Relaxed structures: TiWTaC3

One point defect at a time was put into TiWTaC3: Ti vacancy (site 1 of 2); Ta vacancy (site 1 of 2). The perfect cell has 24 atoms. Its lattice was held, and the atoms relaxed.

TiWTaC3 (Pm), relaxed in PBE (GPAW):
{"group": "Pm", "cell": {"a": 4.4, "b": 4.393, "c": 6.94, "beta": 108.48}, "sites": [["C", "1a", 0.1681, 0, 0.3362], ["C", "1a", 0.4996, 0, 0.9992], ["C", "1a", 0.8319, 0, 0.6639], ["C", "1b", 0.3356, 0.5, 0.6712], ["C", "1b", 0.6662, 0.5, 0.3324], ["C", "1b", 0.9987, 0.5, 0.9974], ["Ta", "1a", 0.9996, 0, 0.9994], ["Ta", "1b", 0.1691, 0.5, 0.3383], ["Ti", "1a", 0.3322, 0, 0.6643], ["Ti", "1a", 0.668, 0, 0.3361], ["W", "1b", 0.5014, 0.5, 0.003], ["W", "1b", 0.8295, 0.5, 0.6587]]}

A neutral Ti vacancy (site 1 of 2) in TiWTaC3 (Pm), 24-atom cell, relaxed in PBE (GPAW):
23
Lattice="-4.3933 4.3999 0 4.3933 4.3999 0 0 -2.2 -6.5822" pbc="T T T"
C -2.2 2.199 -6.551
C 2.2 2.199 -6.551
C 0 4.396 -6.566
Ti 0 0.001 -4.366
C 0 2.196 -4.365
C -2.191 4.401 -4.422
C 2.191 4.401 -4.422
C 0 6.607 -4.378
W -2.289 2.2 -4.261
W 2.289 2.2 -4.261
Ti 0 4.401 -4.31
C 0 0.082 -2.217
C -2.229 2.201 -2.193
Ti 0 2.2 -2.209
C 2.229 2.201 -2.193
C 0 4.319 -2.193
Ta -2.193 4.401 -2.21
Ta 2.193 4.401 -2.21
Ta 0 -0.016 -0.07
W -2.098 6.6 -0.117
W 2.098 6.6 -0.117
C 0 2.2 -0.007
Ta 0 4.411 -0.009

A neutral Ta vacancy (site 1 of 2) in TiWTaC3 (Pm), 24-atom cell, relaxed in PBE (GPAW):
23
Lattice="-4.3933 4.3999 0 4.3933 4.3999 0 0 -2.2 -6.5822" pbc="T T T"
C 0 0.034 -6.579
C -2.219 2.202 -6.56
Ta 0 2.191 -6.557
C 2.219 2.202 -6.56
W -2.186 4.4 -6.564
C 0 4.374 -6.56
W 2.186 4.4 -6.564
Ti 0 -0.027 -4.445
W -2.311 2.199 -4.435
C 0 2.206 -4.387
W 2.311 2.199 -4.435
C -2.198 4.397 -4.394
Ti 0 4.411 -4.393
C 2.198 4.397 -4.394
C 0 6.589 -4.389
C 0 0.014 -2.26
C -2.204 2.203 -2.198
Ti 0 2.173 -2.209
C 2.204 2.203 -2.198
Ta -2.238 4.401 -2.168
C 0 4.394 -2.195
Ta 2.238 4.401 -2.168
Ti 0 6.632 -2.125
